MgY2SiS6 (P-6m2)

MgY2SiS6 was built from MgY2GeS6 (P-6m2; itself made from YMnO3 by substitution) by replacing Ge by Si.

PBE: plane-wave DFT (GPAW), gave the structure
PET-OMat-S: machine-learned potential, relaxed for itself

Computing times, on virtual CPUs of a shared server
Method | k-points | One run
PBE (GPAW) | 8×8×2 | 2.8 min on 2 CPUs
PET-OMat-S | n/a | under 1 s on 1 CPU
One run is the wall time to compute the 10-atom cell from scratch, at fixed geometry with those k-points, plus any analysis of its bands, orbitals and charges, which differs between methods.

A machine-learned potential finds that this structure, once disturbed, distorts and gains at least 98 meV per atom. The formation energy's elemental references include the S8 molecule.

{"space_group": "P-6m2 (No. 187)", "abc_angstrom": [4.203, 4.203, 15.032], "angles": [90, 90, 120], "sites": [["Mg", "1f", 0.6667, 0.3333, 0.5], ["S", "2h", 0.3333, 0.6667, 0.1476], ["S", "2i", 0.6667, 0.3333, 0.3213], ["S", "1a", 0, 0, 0], ["S", "1b", 0, 0, 0.5], ["Si", "1c", 0.3333, 0.6667, 0], ["Y", "2g", 0, 0, 0.2488]]}

Y has 6 S at 2.66 to 2.86 Å; Mg has 5 S at 2.43 to 2.69 Å; Si has 5 S at 2.22 to 2.43 Å.

Property | PBE | PET-OMat-S
Formation energy (eV/atom) | −1.288 | −1.280
Volume per atom (Å³) | 23.00 | 23.05
Bulk modulus (GPa) | n/a | 55

It has no band gap in PBE.

At 0 K, PET-OMat-S finds it unstable, with imaginary vibration at the zone centre (down to 81i cm⁻¹).